Relaxed structures: W2MoSi6

Films of W2MoSi6 with (110) faces were cut to different thicknesses. Each has the bulk's composition, and bare surfaces. The in-plane lattice was held at the bulk's, and all atoms relaxed.

The (110) surface of W2MoSi6 (I4/mmm), 4.5 Å film, relaxed in PBEsol (VASP):
18
Lattice="4.5273 0 0 -2.2636 11.7257 0 0 0 15.2636" pbc="T T F"
Si 2.264 2.63 6.331
Si 0 9.095 6.331
Si 2.264 5.198 6.385
Si 0 6.528 6.385
Mo 2.264 0 6.529
Si 0 1.286 6.591
Si 2.264 10.439 6.591
W 0 3.9 6.717
W 2.264 7.826 6.717
W 2.264 3.9 8.547
W 0 7.826 8.547
Mo 0 0 8.735
Si 2.264 1.286 8.672
Si 0 10.439 8.672
Si 0 2.63 8.933
Si 0 5.198 8.878
Si 2.264 6.528 8.878
Si 2.264 9.095 8.933

The (110) surface of W2MoSi6 (I4/mmm), 6.8 Å film, relaxed in PBEsol (VASP):
27
Lattice="4.5273 0 0 -2.2636 11.7257 0 0 0 17.5272" pbc="T T F"
Si 0 1.284 6.513
Si 2.264 2.63 6.465
Si 2.264 5.174 6.452
Si 0 6.552 6.452
Si 0 9.095 6.465
Si 2.264 10.442 6.513
Mo 2.264 0 6.592
W 0 3.908 6.624
W 2.264 7.818 6.624
Mo 0 0 8.764
Si 2.264 1.277 8.764
Si 0 2.609 8.764
W 2.264 3.906 8.764
Si 0 5.208 8.764
Si 2.264 6.518 8.764
W 0 7.82 8.764
Si 2.264 9.116 8.764
Si 0 10.449 8.764
Mo 2.264 0 10.935
W 0 3.908 10.903
W 2.264 7.818 10.903
Si 0 1.284 11.014
Si 2.264 10.442 11.014
Si 2.264 2.63 11.062
Si 2.264 5.174 11.075
Si 0 6.552 11.075
Si 0 9.095 11.062

The (110) surface of W2MoSi6 (I4/mmm), 9.1 Å film, relaxed in PBEsol (VASP):
36
Lattice="4.5273 0 0 -2.2636 11.7257 0 0 0 19.7908" pbc="T T F"
Si 2.264 5.166 6.443
Si 0 6.559 6.443
Si 0 1.269 6.506
Si 2.264 2.646 6.457
Si 0 9.08 6.457
Si 2.264 10.456 6.506
Mo 2.264 0 6.599
W 0 3.91 6.625
W 2.264 7.816 6.625
Si 2.264 1.287 8.738
Si 0 5.21 8.748
Si 2.264 6.516 8.748
Si 0 10.439 8.738
Mo 0 0 8.787
Si 0 2.602 8.763
W 2.264 3.907 8.78
W 0 7.819 8.78
Si 2.264 9.124 8.763
Mo 2.264 0 11.004
Si 2.264 2.602 11.028
W 0 3.907 11.011
Si 2.264 5.21 11.043
Si 0 6.516 11.043
W 2.264 7.819 11.011
Si 0 9.124 11.028
Si 0 1.287 11.053
Si 2.264 10.439 11.053
Mo 0 0 13.192
W 2.264 3.91 13.166
W 0 7.816 13.166
Si 2.264 1.269 13.285
Si 0 2.646 13.334
Si 0 5.166 13.348
Si 2.264 6.559 13.348
Si 2.264 9.08 13.334
Si 0 10.456 13.285
